Trigonal Lu2Pt8GaSb from first principles

The starting structure is that of LuNi4Sn (F-43m), with Sn replaced by equal parts of Ga and Sb and Ni replaced by Pt in one ordered arrangement.

The geometry is from PBEsol (VASP, 450 eV cutoff) under symmetry constraints. Single-point runs followed with SCAN (VASP). Values from the machine-learned potential SevenNet-0 follow a separate relaxation.

Computing times, on virtual CPUs of a shared server
Method | k-points | One run
PBEsol (VASP) | 7×7×7 | 3 min on 4 CPUs
SCAN (VASP) | 7×7×7 | 5.2 min on 8 CPUs
SevenNet-0 | n/a | under 1 s on 1 CPU
One run is the wall time to compute the 12-atom cell from scratch, at fixed geometry with those k-points, plus any analysis of its bands, orbitals and charges, which differs between methods.

A machine-learned potential finds that this structure, once disturbed, distorts and gains at least 68 meV per atom. The density of states is a broadened average over interpolated bands, and can be 20% or more from the value at the Fermi level itself. The k-mesh alone can make changes of about 3% in the density of states, so its trend here is hardly resolved. A review of the runs doubts the density of states, as the average over energy may be far from the value at the Fermi level itself, and can even change the other way.

The crystal is trigonal (R3m). Its primitive cell in POSCAR format:
Lu2Pt8GaSb
1.0
-5.2875 0 0
2.6438 -4.5791 0
2.6438 1.5264 8.7294
Ga Sb Lu Pt
1 1 2 8
Direct
0.7145 0.8572 0.5717
0.7768 0.3884 0.1651
0.985 0.9925 0.9775
0.0184 0.5092 0.5276
0.874 0.437 0.8127
0.3778 0.1889 0.5668
0.3757 0.437 0.8127
0.3757 0.9387 0.8127
0.877 0.9385 0.3141
0.3739 0.687 0.0609
0.3756 0.9385 0.3141
0.3756 0.4371 0.3141

At 0 K, SevenNet-0 finds it unstable, with imaginary vibration at the zone centre (down to 55i cm⁻¹).

Property | Method and value
Formation energy (eV/atom) | PBEsol gives −0.698, SevenNet-0 gives −0.717
Volume per atom (Å³) | PBEsol gives 17.61, SevenNet-0 gives 18.40
Density of states within 0.4 eV of E_F (states/eV per atom) | PBEsol gives 0.43, SCAN gives 0.38

It has no band gap in PBEsol, and the states at the Fermi level are mainly Pt d.